Relaxed structures: FePbTeO6

The Fe and Te atoms of FePbTeO6 were arranged in different patterns on the sites that they share. All patterns used one cell of 18 atoms with 4 of these sites, and the atoms and the lattice relaxed.

FePbTeO6 (P-31c), spin-polarized, unstable to distortion according to a learned potential, relaxed in PBEsol (VASP):
{"group": "P-31c", "cell": {"a": 5.087, "c": 10.67}, "sites": [["Fe", "2c", "1/3", "2/3", 0.25], ["O", "12i", 0.0116, 0.39, 0.3514], ["Pb", "2b", 0, 0, 0], ["Te", "2d", "1/3", "2/3", 0.75]]}

FePbTeO6 (P-31m), spin-polarized, relaxed in PBEsol (VASP):
{"group": "P-31m", "cell": {"a": 5.139, "c": 11.689}, "sites": [["Fe", "2c", "1/3", "2/3", 0], ["O", "6k", 0, 0.3743, 0.5953], ["O", "6k", 0, 0.3829, 0.0848], ["Pb", "2e", 0, 0, 0.1842], ["Te", "2d", "1/3", "2/3", 0.5]]}
